V2CoSn (Immm)

V2CoSn was built from V2CoGa (Immm) by replacing Ga by Sn.

How was it computed?
Structure relaxed by r2SCAN in the program VASP. Also run on that structure: RPA@r2SCAN (VASP). Relaxed separately: PBEsol (VASP) and the machine-learned potential PET-OMat-S.

Computing times, on virtual CPUs of a shared Intel Xeon server
Method | k-points | One run
r2SCAN (VASP) | 14×14×14 | not given
r2SCAN (GPAW) | 14×14×14 | 9.6 min on 8 CPUs
PBEsol (VASP) | 14×14×14 | not given
MS-PBEl (VASP) | 14×14×14 | not given
RPA@r2SCAN (VASP) | n/a | not given
PET-OMat-S | n/a | under 1 s on 1 CPU
One run is the wall time to compute the 4-atom cell from scratch, at fixed geometry with those k-points, plus any analysis of its bands, orbitals and charges, which differs between methods. The RPA's time for a cell covers about twenty starts of its program, on the primitive cell and several k-meshes, which count as one run.

A machine-learned potential finds that this structure, once disturbed, distorts and gains at least 8 meV per atom. The properties listed below are for a state with no moment on Co. The RPA's numerical error is about 5 meV per atom in a crystal with a clear gap and 15 in one without, or at times three times that, so it doesn't resolve smaller differences. Its formation energies count from magnetic elements whose own energies can be 0.1 to 0.2 eV per atom off. The Fermi velocity is from interpolated bands, which at times puts it 10 to 20% too low. The density of states is a broadened average over interpolated bands, and can be 20% or more from the value at the Fermi level itself.

What does the calculation predict?
Property | r2SCAN | PBEsol | RPA@r2SCAN | PET-OMat-S
Formation energy (eV/atom) | −0.020 | −0.115 | −0.122 | −0.051
Volume per atom (Å³) | 13.95 | 13.69 | n/a | 14.24
Bulk modulus (GPa) | n/a | n/a | n/a | 160
Density of states at E_F (states/eV per atom) | 0.90 | 0.93 | n/a | n/a
Mean Fermi velocity (10⁵ m/s) | 2.9 | 2.8 | n/a | n/a

It has no band gap in r2SCAN, and the states at the Fermi level are mainly V d and Co d.

What is known of its stability?
At 0 K, PET-OMat-S finds it unstable, with imaginary vibration in a supercell of 64 atoms (down to 81i cm⁻¹).

Where are the atoms?
The crystal is orthorhombic (Immm). Its primitive cell in POSCAR format:
V2CoSn
1.0
0 0 3.2496
0 4.0234 0
-4.2691 -2.0117 -1.6248
V Co Sn
2 1 1
Direct
0.7612 0.7612 0.5225
0.2388 0.2388 0.4775
0.5 0 0
0 0.5 0